Relaxed structures from a DFT study of As on S's site in CdS (P63mc)

They can include metastable forms and reference structures, such as a clean host or a free molecule. Learned potentials proposed many of the starting structures, and made any amorphous part.

A periodic cell (AsCd48S47, charge +2, atomic moments summing to 0.5 μB), relaxed in r2SCAN+rVV10:
96
Lattice="0 0 13.4722 12.4308 7.1769 0 0 14.3539 0" pbc="T T T"
Cd 2.037 5.931 0.022
Cd 6.199 13.123 -0.001
S 9.305 9.859 2.341
As 11.583 9.876 2.331
S 6.223 5.956 2.505
S 0.041 9.585 2.518
S 4.1 9.588 2.484
S 2.073 13.145 2.488
S 6.234 13.063 2.541
S 10.393 13.401 2.49
S 8.234 16.713 2.504
S 4.171 16.752 2.486
S 10.339 20.148 2.464
S 2.059 5.921 2.564
Cd 6.222 15.472 3.349
Cd 4.145 4.758 3.4
Cd 2.045 8.33 3.359
Cd 0.045 11.93 3.388
Cd 4.136 11.937 3.403
Cd 8.424 12.144 3.379
Cd 10.364 15.732 3.417
Cd 8.23 19.045 3.39
Cd 5.762 8.132 3.538
Cd 12.342 12.145 3.494
Cd 2.466 15.33 3.532
Cd 10.169 7.835 3.75
S 2.039 1.233 5.934
S 4.157 4.809 5.921
S 8.25 4.796 5.902
S 2.104 8.385 5.885
S 6.221 8.403 5.935
S 0.015 11.969 5.902
S 4.118 11.98 5.922
S 8.3 12.002 5.881
S 6.171 15.549 5.877
S 10.347 15.613 5.932
S 12.416 12.047 5.985
S 10.334 8.321 6.116
Cd 0.032 9.566 6.733
Cd 12.415 9.658 6.733
Cd 6.207 13.168 6.73
Cd 8.231 16.748 6.73
Cd 4.148 2.425 6.771
Cd 2.101 6.018 6.774
Cd 6.213 6.001 6.8
Cd 4.126 9.604 6.797
Cd 8.26 9.657 6.767
Cd 2.052 13.172 6.779
Cd 10.325 13.237 6.784
Cd 10.351 20.19 6.819
S 0 2.405 9.257
S 2.07 5.965 9.294
S 6.213 6.007 9.32
S 4.142 9.549 9.315
S 0.029 9.56 9.259
S 8.264 9.604 9.279
S 6.217 13.14 9.254
S 2.071 13.172 9.296
S 10.351 13.18 9.299
S 4.145 16.745 9.289
S 8.251 16.729 9.254
S 10.352 20.234 9.311
Cd 10.346 8.321 9.897
Cd 2.063 1.214 10.101
Cd 4.143 4.784 10.105
Cd 2.062 8.344 10.126
Cd 0.034 11.929 10.121
Cd 4.145 11.96 10.076
Cd 8.289 11.995 10.132
Cd 12.414 11.97 10.1
Cd 6.204 15.517 10.1
Cd 10.358 15.595 10.057
Cd 8.247 19.094 10.123
Cd 6.229 8.391 10.161
S 10.323 8.233 12.427
S 2.065 1.208 12.646
S 4.13 4.798 12.645
S 4.144 11.942 12.619
S 12.406 11.91 12.649
S 6.2 15.504 12.636
S 10.367 15.581 12.59
S 8.239 19.086 12.649
S 2.063 8.318 12.656
S 6.269 8.412 12.718
S 0.024 11.937 12.652
S 8.309 11.985 12.666
Cd 12.332 9.446 13.285
Cd 8.416 9.566 13.312
Cd 4.16 2.404 13.403
Cd 6.205 5.991 13.416
Cd 4.122 9.55 13.4
Cd 2.09 13.16 13.398
Cd 10.389 13.212 13.431
Cd 8.275 16.69 13.444
Cd 10.337 20.266 13.372
Cd 0.008 9.547 13.458

A periodic cell (AsCd48S47, charge +5), relaxed in r2SCAN+rVV10:
96
Lattice="0 0 13.4722 12.4308 7.1769 0 0 14.3539 0" pbc="T T T"
Cd 6.15 5.912 0.004
As 10.635 8.512 2.115
S 4.082 9.657 2.397
S 8.342 16.611 2.407
S 2.142 6.049 2.458
S 6.236 5.963 2.547
S 6.294 13.011 2.511
S 10.393 13.082 2.481
S 2.042 13.196 2.491
S 4.247 16.737 2.456
S 12.358 16.859 2.505
S 10.255 6.3 2.6
S 8.536 9.299 2.604
Cd 4.118 4.747 3.336
Cd 2.009 8.489 3.277
Cd 4.134 11.994 3.346
Cd 6.289 15.411 3.289
Cd 10.4 15.49 3.34
Cd 5.768 8.25 3.413
Cd 8.378 11.875 3.388
Cd 7.986 18.774 3.429
Cd 12.411 19.235 3.377
Cd 0.089 5.28 3.545
Cd 2.56 15.352 3.563
Cd 8.665 7.369 4.619
S 4.153 4.77 5.844
S 2.177 8.363 5.801
S 6.278 15.607 5.806
S 10.424 15.575 5.85
S 8.364 4.929 5.867
S 6.404 8.331 5.853
S 0.039 11.946 5.873
S 4.218 11.965 5.853
S 8.318 11.976 5.881
S 0.02 4.787 5.951
S 2.106 15.536 5.967
S 10.34 8.339 6.278
Cd 2.13 6.01 6.717
Cd 0.108 9.533 6.672
Cd 4.189 9.591 6.694
Cd 2.132 13.087 6.714
Cd 6.253 13.23 6.677
Cd 10.356 13.214 6.728
Cd 8.356 16.731 6.695
Cd 4.223 16.757 6.722
Cd 0.082 2.422 6.79
Cd 6.146 5.924 6.796
Cd 8.282 9.764 6.997
Cd 10.547 20.2 7.003
S 2.147 6.012 9.221
S 0.043 9.562 9.192
S 4.198 9.559 9.2
S 2.1 13.089 9.225
S 6.251 13.158 9.197
S 10.344 13.175 9.236
S 4.226 16.762 9.227
S 8.326 16.756 9.203
S 6.228 5.961 9.279
S 0.097 2.423 9.412
Cd 10.381 8.364 9.452
S 8.252 9.605 9.5
S 10.398 20.259 9.504
Cd 0.037 4.958 10.006
Cd 2.11 8.403 10.036
Cd 4.208 11.951 10.026
Cd 2.253 15.45 9.987
Cd 6.274 15.529 10.033
Cd 10.405 15.578 10.021
Cd 4.149 4.765 10.096
Cd 6.163 8.313 10.126
Cd 8.239 19.085 10.118
Cd 0.114 11.873 10.151
Cd 8.291 12.068 10.154
Cd 0.099 2.417 12.514
S 4.114 4.747 12.621
S 2.027 8.357 12.566
S 4.171 11.942 12.561
S 12.413 12.023 12.566
S 2.144 15.46 12.552
S 6.196 15.489 12.565
S 10.378 15.548 12.558
S 6.151 8.286 12.664
S 0.036 11.944 12.685
S 8.3 11.971 12.687
S 8.202 19.081 12.659
S 10.396 8.375 13.305
Cd 4.074 9.564 13.322
Cd 8.267 16.644 13.326
Cd 2.08 5.986 13.385
Cd 8.063 9.632 13.373
Cd 2.136 13.104 13.431
Cd 10.362 13.203 13.417
Cd 4.167 16.718 13.38
Cd 10.316 20.081 13.362
Cd 6.187 13.146 13.458
Cd 12.421 16.704 13.451

A periodic cell (AsCd48S47, charge +4, atomic moments summing to 0.5 μB), relaxed in r2SCAN+rVV10:
96
Lattice="0 0 13.4722 12.4308 7.1769 0 0 14.3539 0" pbc="T T T"
Cd 6.223 5.872 0.018
Cd 10.364 20.238 0.063
As 10.584 9.683 1.646
S 4.249 9.558 2.432
S 8.463 9.58 2.415
S 8.337 16.673 2.437
S 6.301 5.896 2.535
S 2.171 5.968 2.458
S 0.064 9.503 2.482
S 2.05 13.081 2.514
S 6.22 13.116 2.473
S 10.389 13.097 2.53
S 4.16 16.726 2.467
S 10.395 20.195 2.591
Cd 2.176 8.387 3.291
Cd 4.167 11.911 3.33
Cd 6.27 15.523 3.265
Cd 10.402 15.55 3.316
Cd 4.195 4.736 3.357
Cd 6.038 8.187 3.437
Cd 0.052 11.814 3.443
Cd 8.263 12.056 3.423
Cd 8.307 18.967 3.404
Cd 0.108 5.3 3.584
Cd 2.539 15.246 3.563
Cd 10.055 7.874 3.873
S 2.107 8.369 5.819
S 4.179 11.948 5.843
S 6.25 15.55 5.799
S 10.395 15.562 5.836
S 4.155 4.777 5.863
S 6.274 8.366 5.899
S 0.02 11.948 5.939
S 8.304 11.956 5.911
S 8.331 19.13 5.911
S 0.03 4.776 5.987
S 2.101 15.517 5.977
S 10.361 8.369 6.228
Cd 6.229 5.937 6.68
Cd 2.149 6.025 6.731
Cd 0.041 9.531 6.709
Cd 4.154 9.568 6.682
Cd 2.123 13.073 6.746
Cd 6.217 13.189 6.674
Cd 10.35 13.214 6.7
Cd 8.304 16.714 6.696
Cd 4.234 16.752 6.693
Cd 0.106 2.413 6.828
Cd 8.212 9.647 6.858
Cd 10.388 20.179 6.885
S 6.245 5.928 9.201
S 2.149 6.014 9.243
S 0.017 9.56 9.231
S 4.173 9.571 9.203
S 6.195 13.195 9.201
S 10.35 13.18 9.215
S 8.332 16.735 9.221
S 4.206 16.773 9.21
S 2.093 13.078 9.253
S 8.232 9.624 9.408
S 10.382 20.303 9.405
S 0.093 2.418 9.465
Cd 10.342 8.394 9.587
Cd 0.03 4.988 10.03
Cd 6.149 8.273 10.014
Cd 2.103 8.411 10.038
Cd 2.297 15.423 10.026
Cd 4.181 4.781 10.086
Cd 0.051 11.904 10.121
Cd 4.194 11.937 10.064
Cd 8.262 12.097 10.059
Cd 6.262 15.571 10.054
Cd 10.391 15.559 10.072
Cd 8.258 19.082 10.09
Cd 0.11 2.401 12.305
S 0.006 4.842 12.59
S 4.143 4.771 12.609
S 8.319 4.811 12.618
S 6.092 8.226 12.563
S 2.024 8.382 12.57
S 4.183 11.937 12.593
S 8.298 12.057 12.607
S 2.143 15.431 12.583
S 10.364 15.541 12.598
S 6.212 15.585 12.582
S 12.419 19.159 12.645
Cd 7.923 9.701 13.104
S 10.344 8.529 13.185
Cd 4.135 2.395 13.395
Cd 2.108 6.013 13.384
Cd 4.083 9.549 13.36
Cd 6.188 13.222 13.412
Cd 8.297 16.748 13.375
Cd 12.406 16.751 13.424
Cd 2.107 13.053 13.454
Cd 10.386 13.194 13.468

A periodic cell (AsCd24S23, charge +3), relaxed in r2SCAN+rVV10:
48
Lattice="8.2872 0 -6.7361 -4.1436 7.1769 -6.7361 4.1436 7.1769 6.7361" pbc="T T T"
Cd 1.607 8.139 -10.021
Cd 6.293 8.051 -9.6
S 4.125 4.762 -7.572
S 2.187 8.339 -7.637
S 6.267 8.348 -7.214
Cd 2.056 5.942 -6.788
Cd 6.176 5.861 -6.671
Cd 4.154 9.602 -6.738
Cd 8.368 9.603 -6.59
S -0.313 9.568 -4.413
S 4.095 2.458 -4.272
S -2.197 6.039 -4.255
S 1.979 6 -4.265
S 6.036 6.04 -4.172
S 3.957 9.624 -4.216
S 6.18 13.102 -4.231
S 8.231 9.524 -4.083
Cd -0.096 4.808 -3.526
Cd 6.03 8.464 -3.369
Cd 4.07 11.988 -3.365
Cd 3.999 4.797 -3.336
Cd 2.104 8.261 -3.288
Cd 0.118 11.896 -3.268
Cd 8.232 11.963 -3.339
Cd 8.028 5.342 -3.01
Cd 10.368 8.881 -3.037
S 2.205 1.095 -1.048
S -0.099 4.809 -0.988
S 6.225 8.354 -0.854
S 4.124 11.952 -0.851
S 4.086 4.771 -0.832
S 2.03 8.349 -0.801
S -0.011 11.923 -0.799
S 8.275 4.848 -0.663
S 10.545 8.467 -0.612
Cd 4.228 2.337 -0.232
Cd 0.348 2.491 -0.146
Cd 1.969 5.934 -0.134
Cd 8.295 9.548 -0.06
Cd 4.144 9.557 -0.104
Cd 2.067 13.158 -0.062
Cd 6.102 5.996 0.009
Cd 10.412 6.025 -0.013
As 1.563 2.989 2.26
S 1.891 5.254 2.415
S 4.07 9.572 2.435
S 6.145 5.981 2.511
Cd 6.147 8.399 3.194

A periodic cell (AsCd24S23, charge +5), relaxed in r2SCAN+rVV10:
48
Lattice="8.2872 0 -6.7361 -4.1436 7.1769 -6.7361 4.1436 7.1769 6.7361" pbc="T T T"
As 3.866 7.116 -9.048
S 4.091 5.18 -7.861
S 2.273 8.272 -7.763
S 6.108 8.395 -7.651
Cd 4.193 9.828 -6.788
Cd 6.302 6.021 -6.694
Cd 1.872 5.88 -6.58
Cd 6.34 13.257 -6.646
S 3.839 2.706 -4.464
S -2.113 6.075 -4.257
S 8.231 9.289 -4.296
S 4.233 9.74 -4.321
S 0.204 9.753 -4.264
S 6.212 5.962 -4.228
S 2.041 6.144 -4.167
S 6.405 13.38 -3.971
Cd 8.536 11.581 -3.673
Cd -0.004 4.898 -3.407
Cd 4.098 4.975 -3.354
Cd 6.069 8.349 -3.392
Cd 2.263 8.531 -3.417
Cd 5.265 1.223 -3.265
Cd -1.381 8.236 -3.26
Cd 4.213 12.026 -3.339
Cd 8.352 5.37 -3.174
Cd 0.117 12.094 -3.25
S 2.156 1.176 -0.963
S 4.197 4.849 -0.881
S 0.028 4.896 -0.866
S 2.026 8.409 -0.926
S 6.048 8.406 -0.89
S 10.365 8.407 -0.88
S 4.092 11.95 -0.853
Cd 0.059 2.461 -0.672
S 8.338 5.022 -0.732
S -0.018 11.953 -0.744
Cd 2.131 6.063 -0.078
Cd 8.197 9.267 -0.137
Cd -0.016 9.537 -0.07
Cd 2.061 13.173 -0.066
Cd 4.016 9.591 0.037
Cd 3.83 2.636 0.077
Cd 6.167 6.058 0.076
S 2.18 5.883 2.448
S 6.318 6.07 2.574
S 3.997 9.69 2.56
Cd 6.054 8.465 3.202
Cd 2.086 8.247 3.281

A periodic cell (AsCd24S23, charge +5), relaxed in HSE06:
48
Lattice="8.2872 0 -6.7361 -4.1436 7.1769 -6.7361 4.1436 7.1769 6.7361" pbc="T T T"
Cd 4.192 4.975 -10.065
Cd 0.346 7.237 -9.053
S 2.08 8.363 -7.661
S 4.201 4.859 -7.575
S 6.276 8.388 -7.546
Cd 4.173 9.561 -6.915
S 6.411 1.274 -6.827
Cd 6.23 12.994 -6.787
Cd -2.059 5.995 -6.744
Cd 6.275 5.99 -6.75
Cd 8.293 9.64 -6.725
Cd 2.28 6.103 -6.559
Cd 0.202 9.674 -6.612
As 6.542 1.398 -4.541
S 4.2 9.424 -4.367
S -2.069 6.111 -4.255
S 4.428 2.233 -4.245
S 6.282 5.971 -4.243
S 8.245 9.753 -4.171
S 6.187 13.52 -4.195
S 2.233 5.926 -4.1
S 0.19 9.663 -4.136
Cd 0.027 4.996 -3.417
Cd 6.269 8.362 -3.415
Cd 4.327 4.734 -3.295
Cd 8.405 5.322 -3.257
Cd 2.195 8.312 -3.291
Cd 3.906 11.563 -3.339
Cd -1.566 8.266 -3.201
S 2.351 1.181 -0.995
S 8.292 4.8 -0.859
S 0.077 4.89 -0.884
S 6.255 8.393 -0.873
S 4.257 12.134 -0.903
Cd 0.251 2.481 -0.767
S 4.221 4.793 -0.813
S 2.13 8.475 -0.753
S 0.052 12.013 -0.825
Cd 8.215 9.684 -0.158
Cd 2.179 6.028 -0.101
Cd 4.241 9.657 -0.084
Cd 6.239 6.023 -0.024
S 2.221 6.048 2.476
S 6.355 6.002 2.519
S 4.195 9.753 2.507
Cd 2.061 8.503 2.647
Cd 6.086 8.374 3.168
Cd 4.246 4.87 3.406

A periodic cell (AsCd24S23, charge +4, net moment 1 μB), relaxed in HSE06:
48
Lattice="8.2872 0 -6.7361 -4.1436 7.1769 -6.7361 4.1436 7.1769 6.7361" pbc="T T T"
Cd 4.25 4.786 -10.087
Cd 1.946 7.89 -9.733
S 4.123 4.911 -7.579
S 6.231 8.374 -7.488
S 2.068 8.445 -7.432
Cd 6.234 5.964 -6.735
Cd 4.189 9.608 -6.721
Cd 6.24 13.11 -6.657
Cd 2.079 6.042 -6.611
Cd 8.245 9.633 -6.633
As 6.398 2.512 -5.128
S 4.278 2.51 -4.427
S 6.251 5.923 -4.224
S -2.067 6.026 -4.242
S 4.163 9.532 -4.209
S 0.07 9.609 -4.155
S 6.235 12.99 -4.167
S 2.131 6.058 -4.117
S 8.307 9.541 -4.069
Cd 0.034 4.926 -3.438
Cd 6.165 8.315 -3.41
Cd 4.159 4.886 -3.287
Cd 0.095 11.958 -3.263
Cd 8.387 5.326 -3.218
Cd 2.137 8.432 -3.237
Cd 4.191 11.814 -3.228
Cd -1.594 8.162 -3.139
Cd 0.148 2.391 -1.124
S 2.231 1.131 -0.966
S 0 4.825 -0.883
S 6.088 8.241 -0.863
S 4.157 4.764 -0.819
S 8.349 4.808 -0.832
S 0.007 12 -0.766
S 2.04 8.416 -0.685
S 4.215 11.954 -0.728
Cd 7.939 9.716 -0.426
S 10.36 8.55 -0.314
Cd 2.095 5.961 -0.091
Cd 6.238 5.873 0.03
Cd 4.152 9.578 0.037
Cd 2.111 13.134 -0.033
Cd 4.101 2.447 0.081
S 6.33 5.831 2.531
S 2.213 5.931 2.476
Cd 2.167 8.376 2.696
S 4.329 9.592 2.692
Cd 6.362 8.15 3.258

A periodic cell (AsCd24S23, charge +3), relaxed in HSE06:
48
Lattice="8.2872 0 -6.7361 -4.1436 7.1769 -6.7361 4.1436 7.1769 6.7361" pbc="T T T"
Cd 4.243 4.773 -10.099
Cd 2.332 8.091 -9.943
S 4.146 4.909 -7.597
S 6.23 8.33 -7.486
S 2.091 8.396 -7.537
Cd 6.268 5.887 -6.7
Cd 2.08 6.029 -6.676
Cd 0.019 9.592 -6.703
Cd 4.158 9.551 -6.718
Cd 8.24 9.602 -6.64
Cd 6.241 13.123 -6.564
As 6.356 2.646 -5.1
S 4.137 2.633 -4.497
S -2.058 6.006 -4.244
S 6.241 5.993 -4.192
S 2.103 6.095 -4.164
S 0.063 9.62 -4.176
S 4.148 9.565 -4.199
S 8.325 9.531 -4.079
S 6.231 12.99 -4.091
Cd 0.05 4.881 -3.473
Cd 6.158 8.374 -3.387
Cd 4.129 4.918 -3.318
Cd 0.072 11.968 -3.251
Cd 8.345 5.319 -3.162
Cd 2.127 8.444 -3.241
Cd 4.165 11.859 -3.216
Cd -1.576 8.144 -3.142
Cd 0.097 2.356 -1.073
S 2.214 1.13 -0.916
S 0.033 4.813 -0.92
S 6.098 8.242 -0.855
S 4.182 4.759 -0.831
S 8.361 4.781 -0.784
S -0.017 11.977 -0.752
S 2.048 8.396 -0.688
S 4.193 11.915 -0.706
Cd 7.969 9.713 -0.385
S 10.357 8.506 -0.255
Cd 2.114 5.939 -0.083
Cd 2.094 13.119 -0.039
Cd 6.252 5.878 0.058
Cd 4.16 9.544 0.086
S 2.17 5.912 2.491
S 6.296 5.879 2.568
S 4.353 9.545 2.724
Cd 2.181 8.356 2.781
Cd 6.55 8.211 3.308

A periodic cell (AsCd24S23, charge +2, net moment 1 μB), relaxed in HSE06:
48
Lattice="8.2872 0 -6.7361 -4.1436 7.1769 -6.7361 4.1436 7.1769 6.7361" pbc="T T T"
Cd 4.219 4.759 -10.053
Cd 1.912 7.847 -9.733
S 6.175 8.434 -7.599
S 4.178 4.814 -7.54
S 2.058 8.296 -7.37
Cd 6.226 6.053 -6.721
Cd 4.132 9.626 -6.72
Cd 2.079 5.846 -6.6
S 5.169 2.677 -4.409
As 7.429 2.768 -4.427
S 8.313 9.612 -4.258
S 6.243 12.989 -4.26
S -2.067 5.979 -4.249
S 6.262 6.233 -4.217
S 4.117 9.55 -4.197
S 0.052 9.601 -4.236
S 2.106 5.877 -4.101
Cd 2.092 8.31 -3.382
Cd 4.115 11.902 -3.371
Cd -0.03 4.757 -3.336
Cd 4.317 4.951 -3.347
Cd -1.682 8.183 -3.259
Cd 6.249 8.565 -3.289
Cd 8.234 5.023 -3.247
S 10.356 8.257 -1.076
S 4.172 4.824 -0.851
S 0.027 11.975 -0.875
S 4.156 11.979 -0.852
S 2.081 1.229 -0.817
S -0.066 4.76 -0.827
S 8.265 4.827 -0.771
S 2.035 8.344 -0.849
S 6.275 8.472 -0.763
Cd -0.1 2.301 -0.181
Cd 8.451 9.565 -0.167
Cd 2.029 5.933 -0.081
Cd 10.391 5.974 -0.067
Cd 4.098 9.573 -0.097
Cd 4.148 2.468 -0.028
Cd 6.203 6.066 -0.019
Cd -0.011 9.598 -0.042
Cd 2.085 13.148 -0.046
S 4.113 9.604 2.448
S 2.067 5.881 2.454
S 6.245 5.998 2.516
Cd 2.044 8.297 3.13
Cd 4.158 4.8 3.353
Cd 5.789 8.187 3.504

A periodic cell (AsCd24S23, charge +1, net moment 2 μB), relaxed in HSE06:
48
Lattice="8.2872 0 -6.7361 -4.1436 7.1769 -6.7361 4.1436 7.1769 6.7361" pbc="T T T"
Cd 1.884 8.302 -10.014
S 4.143 4.784 -7.575
S 6.199 8.376 -7.626
S 2.092 8.366 -7.537
Cd 8.275 9.568 -6.754
Cd 2.074 5.95 -6.725
Cd 6.199 5.986 -6.749
Cd 4.16 9.592 -6.73
Cd 6.222 13.154 -6.743
S 4.14 2.435 -4.224
As 8.314 2.444 -4.195
S -2.033 5.888 -4.221
S 2.059 5.989 -4.194
S 6.169 6.061 -4.223
S 0.02 9.589 -4.216
S 4.135 9.594 -4.209
S 8.281 9.569 -4.218
S 6.239 13.172 -4.205
Cd 4.143 4.829 -3.367
Cd -1.917 8.23 -3.407
Cd 2.089 8.375 -3.363
Cd 6.204 8.43 -3.351
Cd 8.299 11.948 -3.366
Cd 4.144 11.972 -3.377
Cd 0.044 4.733 -3.35
Cd 8.2 4.928 -3.296
S 2.147 1.143 -0.875
S -0.003 4.755 -0.791
S 4.131 4.787 -0.839
S 8.272 4.812 -0.788
S 2.055 8.363 -0.833
S 6.206 8.374 -0.826
S 10.347 8.364 -0.846
S 4.163 11.946 -0.849
S -0.007 11.959 -0.83
Cd 0.054 2.306 -0.214
Cd 4.157 2.411 -0.009
Cd 2.071 5.982 0.006
Cd 6.182 5.989 0.008
Cd 4.128 9.562 -0.013
Cd 8.274 9.572 -0.03
Cd 2.088 13.11 -0.022
S 2.05 5.961 2.544
S 6.212 5.972 2.536
S 4.148 9.539 2.531
Cd 2.058 8.366 3.334
Cd 6.225 8.357 3.32
Cd 4.138 4.8 3.378

A periodic cell (AsCd24S23, net moment 1 μB), relaxed in HSE06:
48
Lattice="8.2872 0 -6.7361 -4.1436 7.1769 -6.7361 4.1436 7.1769 6.7361" pbc="T T T"
Cd 2.079 8.315 -9.945
S 4.15 4.77 -7.58
S 6.217 8.362 -7.557
S 2.061 8.355 -7.449
Cd 2.077 5.931 -6.723
Cd 6.213 5.965 -6.735
Cd -0.035 9.565 -6.712
Cd 4.157 9.59 -6.75
S -2.038 5.884 -4.251
S 4.235 2.383 -4.211
As 8.311 2.424 -4.237
S 2.105 5.974 -4.197
S 6.166 6.061 -4.207
S -0.046 9.555 -4.178
S 4.135 9.59 -4.207
S 8.306 9.566 -4.214
S 6.229 13.16 -4.195
Cd 0.051 4.751 -3.407
Cd 4.169 4.771 -3.362
Cd 8.215 4.87 -3.371
Cd 2.068 8.375 -3.395
Cd 6.215 8.433 -3.359
Cd 8.299 11.949 -3.381
Cd 4.145 11.97 -3.379
Cd -2.049 8.215 -3.348
S 2.122 1.164 -0.922
S -0.003 4.818 -0.888
S 2.073 8.375 -0.856
S 10.403 8.385 -0.856
S 4.131 4.771 -0.826
S 8.293 4.811 -0.821
S 6.236 8.374 -0.825
S 4.148 11.949 -0.847
S -0.015 11.958 -0.841
Cd 0.09 2.412 -0.093
Cd 2.057 5.985 -0.015
Cd 6.202 5.971 -0.014
Cd 10.364 6.006 -0.002
Cd 0.006 9.568 -0.015
Cd 4.146 9.557 -0.029
Cd 8.329 9.553 -0.017
Cd 2.067 13.15 -0.046
S 2.059 5.991 2.523
S 6.207 5.958 2.52
S 4.185 9.541 2.504
Cd 2.1 8.38 3.347
Cd 6.279 8.361 3.288
Cd 4.119 4.787 3.359

A periodic cell (AsCd24S23, charge -1), relaxed in HSE06:
48
Lattice="8.2872 0 -6.7361 -4.1436 7.1769 -6.7361 4.1436 7.1769 6.7361" pbc="T T T"
Cd 4.161 4.826 -10.112
Cd 6.214 8.37 -10.087
S 4.151 4.782 -7.571
S 6.231 8.342 -7.525
S 2.025 8.353 -7.54
Cd 4.124 9.552 -6.799
Cd 8.279 2.396 -6.736
Cd 2.068 5.966 -6.746
Cd 6.234 5.953 -6.703
Cd -0.04 9.546 -6.709
Cd 6.213 13.177 -6.705
S 4.112 2.384 -4.22
As 8.298 2.394 -4.2
S -2.038 5.963 -4.221
S 2.115 5.972 -4.209
S 6.228 6.011 -4.171
S 0.041 9.554 -4.177
S 4.151 9.565 -4.234
S 8.291 9.606 -4.205
S 6.191 13.134 -4.174
Cd 6.226 1.209 -3.371
Cd 0.031 4.792 -3.41
Cd 4.183 4.761 -3.374
Cd 2.109 8.363 -3.38
Cd 6.222 8.4 -3.385
Cd 4.124 11.939 -3.384
Cd 8.316 4.775 -3.348
S 2.066 1.184 -0.887
S -0.007 4.795 -0.894
S 10.343 8.36 -0.882
S 4.128 4.763 -0.831
S 8.286 4.806 -0.789
S 2.065 8.362 -0.839
S 6.207 8.367 -0.842
S -0.017 11.964 -0.836
S 4.13 11.953 -0.842
Cd 2.048 5.957 -0.006
Cd 6.197 5.971 -0.006
Cd -0.005 9.571 -0.006
Cd 4.135 9.562 -0.018
Cd 8.298 9.556 -0.014
Cd 2.057 13.172 -0.013
S 2.087 6.024 2.521
S 6.196 5.963 2.53
S 4.15 9.577 2.51
Cd 2.073 8.398 3.338
Cd 6.21 8.358 3.332
Cd 4.114 4.771 3.356

A periodic cell (AsCd24S23, net moment 1 μB), relaxed in HSE06:
48
Lattice="8.2872 0 -6.7361 -4.1436 7.1769 -6.7361 4.1436 7.1769 6.7361" pbc="T T T"
Cd 4.189 4.791 -10.106
Cd 1.975 8.317 -9.992
Cd 6.22 8.258 -10.039
S 4.154 4.782 -7.572
S 6.233 8.341 -7.51
S 2.065 8.379 -7.499
Cd 6.234 5.943 -6.706
Cd 2.082 5.956 -6.736
Cd 4.173 9.58 -6.746
S 4.181 2.409 -4.23
As 8.346 2.42 -4.24
S -2.026 5.92 -4.242
S 2.096 5.984 -4.206
S 6.186 6.044 -4.181
S -0.035 9.551 -4.178
S 4.127 9.596 -4.203
S 8.291 9.588 -4.211
S 6.25 13.172 -4.2
Cd 0.042 4.755 -3.406
Cd 4.16 4.797 -3.357
Cd 2.065 8.378 -3.379
Cd 6.208 8.43 -3.372
Cd 4.15 11.979 -3.39
Cd 8.22 4.837 -3.306
S 2.084 1.188 -0.895
S -0.008 4.781 -0.885
S 10.338 8.354 -0.909
S 4.151 11.97 -0.855
S 4.129 4.771 -0.823
S 8.281 4.811 -0.772
S 2.069 8.361 -0.841
S 6.21 8.375 -0.836
S -0.005 11.961 -0.842
Cd -0.025 2.368 -0.077
Cd 4.101 2.386 0.028
Cd 2.042 5.961 -0.015
Cd 6.186 5.984 0.001
Cd 10.372 6 -0.01
Cd 0.01 9.573 -0.009
Cd 4.134 9.575 -0.037
Cd 8.299 9.555 -0.043
Cd 2.069 13.168 -0.039
S 2.045 5.957 2.522
S 6.204 5.973 2.534
S 4.164 9.546 2.495
Cd 2.075 8.361 3.299
Cd 6.241 8.371 3.318
Cd 4.123 4.778 3.357

A periodic cell (AsCd24S23, charge +1), relaxed in HSE06:
48
Lattice="8.2872 0 -6.7361 -4.1436 7.1769 -6.7361 4.1436 7.1769 6.7361" pbc="T T T"
Cd 4.11 4.885 -10.132
S 4.141 4.773 -7.612
S 2.156 8.396 -7.56
S 6.25 8.355 -7.528
Cd 2.082 5.973 -6.794
Cd 6.21 5.955 -6.754
Cd 6.244 13.14 -6.776
Cd 0.044 9.527 -6.694
Cd 4.219 9.547 -6.656
As 8.82 2.883 -4.312
S -2.123 6.039 -4.286
S 2.086 6.005 -4.267
S 4.159 2.444 -4.247
S 6.064 6.104 -4.218
S 0.216 9.425 -4.189
S 8.282 9.643 -4.218
S 6.211 13.298 -4.227
S 4.184 9.649 -4.128
Cd -0.022 4.884 -3.55
Cd 2.096 1.24 -3.371
Cd -0.062 11.767 -3.374
Cd 4.097 12.068 -3.413
Cd 6.096 1.256 -3.279
Cd 4.067 4.804 -3.346
Cd -1.9 8.365 -3.325
Cd 6.241 8.457 -3.323
Cd 2.241 8.303 -3.242
Cd 10.402 8.912 -3.238
Cd 7.69 4.794 -2.949
S -0.108 4.787 -1.037
S 2.121 1.227 -0.873
S 4.13 11.989 -0.869
S 4.135 4.738 -0.82
S 6.232 8.368 -0.809
S 10.399 8.37 -0.843
S -0.014 11.917 -0.849
S 2.11 8.223 -0.709
S 8.2 4.826 -0.559
Cd 0.038 2.458 -0.084
Cd 4.143 9.591 -0.089
Cd 2.041 13.193 -0.087
Cd 1.96 5.77 -0.037
Cd 0.053 9.523 -0.028
Cd 8.305 9.574 -0.043
Cd 6.074 6.036 0.134
S 1.711 4.931 2.398
S 4.207 9.618 2.454
S 6.06 6.009 2.635
